Relaxed structures: Mo4Se3S5

The amount of Sc in Mo4Se3S5 was varied, by putting it in place of one Mo atom (site 2 of 4) in cells of 24 and 12 atoms. In each cell the atoms and the lattice relaxed.

Mo4Se3S5 (Cm), relaxed in PBE+D3(BJ) (VASP):
{"group": "Cm", "cell": {"a": 25.302, "b": 3.196, "c": 5.526, "beta": 102.03}, "sites": [["Mo", "2a", 0.1243, 0.5, 0.2863], ["Mo", "2a", 0.1245, 0, 0.786], ["Mo", "2a", 0.3768, 0, 0.7127], ["Mo", "2a", 0.3769, 0.5, 0.2174], ["S", "2a", 0.0625, 0, 0.3942], ["S", "2a", 0.1861, 0.5, 0.0125], ["S", "2a", 0.3143, 0.5, 0.4883], ["S", "2a", 0.4387, 0, 0.1076], ["S", "2a", 0.4397, 0.5, 0.6083], ["Se", "2a", 0.0547, 0.5, 0.8859], ["Se", "2a", 0.1942, 0, 0.5181], ["Se", "2a", 0.3073, 0, 0.9827]]}

Sc substituting for Mo (site 2 of 4) in Mo4Se3S5 (Cm), 12.5% Sc, spin-polarized, relaxed in PBE+D3(BJ) (VASP):
24
Lattice="-6.4806 -0.0025 -0.0418 3.2381 -5.6135 0.0416 -1.5369 2.7594 12.2249" pbc="T T T"
S -3.179 -3.708 1.444
S -0.066 -3.706 1.439
S -1.621 -1.01 1.444
S -4.862 -0.938 1.476
Sc 1.604 -4.67 2.986
Mo -1.62 -4.639 3.015
Mo -3.222 -1.885 2.985
Mo -0.035 -1.894 3.015
S -4.873 -0.931 4.482
S -0.06 -3.71 4.58
Se -3.217 -3.711 4.753
Se -1.638 -0.975 4.753
Se 0.105 -1.932 7.506
Se -4.754 0.874 7.465
S -3.147 -1.927 7.693
S -1.523 0.881 7.693
Mo -4.773 -0.988 9.187
Mo -1.53 -0.989 9.204
Mo -6.387 1.817 9.163
Mo -3.151 1.82 9.186
S 0.077 -1.916 10.729
S -4.781 0.89 10.689
Se -3.16 -1.918 10.906
Se -1.54 0.888 10.905

Sc substituting for Mo (site 2 of 4) in Mo4Se3S5 (Cm), 25% Sc, spin-polarized, relaxed in PBE+D3(BJ) (VASP):
12
Lattice="-1.6125 -2.7929 0 -4.9675 2.868 -0.0592 3.1739 0.0295 -12.2779" pbc="T T T"
S 1.614 -0.932 -10.879
S -1.825 -0.808 -10.867
Sc -0.095 -1.807 -9.348
Mo -1.796 1.037 -9.333
S -1.839 -0.8 -7.79
Se -3.4 1.963 -7.5
Se -1.622 0.937 -4.754
S 0.041 -1.886 -4.512
Mo -3.29 1.899 -3.071
Mo -1.617 -0.929 -3.034
S -1.662 0.959 -1.551
Se -4.945 0.993 -1.382
